Relaxed structures: TiSTe

Biaxial strain was applied to a sheet of TiSTe in its plane. Positive strain is tensile. Only the atoms relaxed in the strained cells.

A sheet of TiSTe, relaxed in PBEsol:
3
Lattice="3.5205 0 0 -1.7602 3.0488 0 0 0 16.1346" pbc="T T F"
Te 0 0 6.508
Ti 0 2.033 8.401
S 1.76 1.016 9.632

A sheet of TiSTe, +1% biaxial strain in its plane, relaxed in PBEsol:
3
Lattice="3.5559 0 0 -1.7779 3.0795 0 0 0 16.1346" pbc="T T F"
Te 0 0 6.525
Ti 0 2.053 8.405
S 1.778 1.026 9.612

A sheet of TiSTe, +2% biaxial strain in its plane, relaxed in PBEsol:
3
Lattice="3.5911 0 0 -1.7956 3.11 0 0 0 16.1346" pbc="T T F"
Te 0 0 6.541
Ti 0 2.073 8.409
S 1.796 1.037 9.592

A sheet of TiSTe, +3% biaxial strain in its plane, relaxed in PBEsol:
3
Lattice="3.6263 0 0 -1.8132 3.1405 0 0 0 16.1346" pbc="T T F"
Te 0 0 6.557
Ti 0 2.094 8.413
S 1.813 1.047 9.572
